Crystal record: Al5BP6 (C2/m)

Al5BP6 was modelled from In5GaP6 (C2/m; itself made from InP by substitution) by replacing Ga by B, then replacing In by Al.

Method
The geometry is from PBEsol (VASP, 520 eV cutoff) under symmetry constraints. Values from the machine-learned potential SevenNet-0 follow a separate relaxation.

Computing times, on virtual CPUs of a shared AMD EPYC server
Method | k-points | One run
PBEsol (VASP) | 8×5×8 | 2.7 min on 2 CPUs
TM (VASP) | 8×5×8 | 86 s on 16 CPUs
SevenNet-0 | n/a | under 1 s on 1 CPU
One run is the wall time to compute the 12-atom cell from scratch, at fixed geometry with those k-points, plus any analysis of its bands, orbitals and charges, which differs between methods.

A machine-learned potential finds that this structure, once disturbed, distorts and gains at least 114 meV per atom. The formation energy's elemental references include orthorhombic P. The density of states is a broadened average over interpolated bands, and can be 20% or more from the value at the Fermi level itself.

Structure
The crystal is monoclinic (C2/m). Its primitive cell in extended XYZ format, in Å:
12
Lattice="0 3.5068 0 -2.0775 0 5.8127 9.1737 -1.7534 -0.0623" pbc="T T T"
P -0.079 0 4.442
P 3.221 1.753 4.308
P 6.543 0 3.955
P 0.554 1.753 1.795
P 3.875 0 1.443
P 7.175 1.753 1.308
B -1.039 1.753 2.906
Al 0 0 0
Al 1.151 1.753 5.632
Al 5.946 0 0.118
Al 1.914 0 2.92
Al 5.182 1.753 2.831

Properties
Method | Formation energy (eV/atom) | Volume per atom (Å³) | Bulk modulus (GPa) | Density of states within 0.4 eV of E_F (states/eV per atom)
PBEsol | −0.152 | 15.55 | n/a | 0.21
SevenNet-0 | −0.209 | 15.33 | 96 | n/a

It has no band gap in PBEsol. GAM in the program VASP has no result, as its relaxation didn't settle in 14 steps. r2SCAN in the program VASP has no result, as its relaxation didn't settle in 14 steps.

Stability
At 0 K, SevenNet-0 finds it unstable, with imaginary vibration at the zone centre (down to 309i cm⁻¹).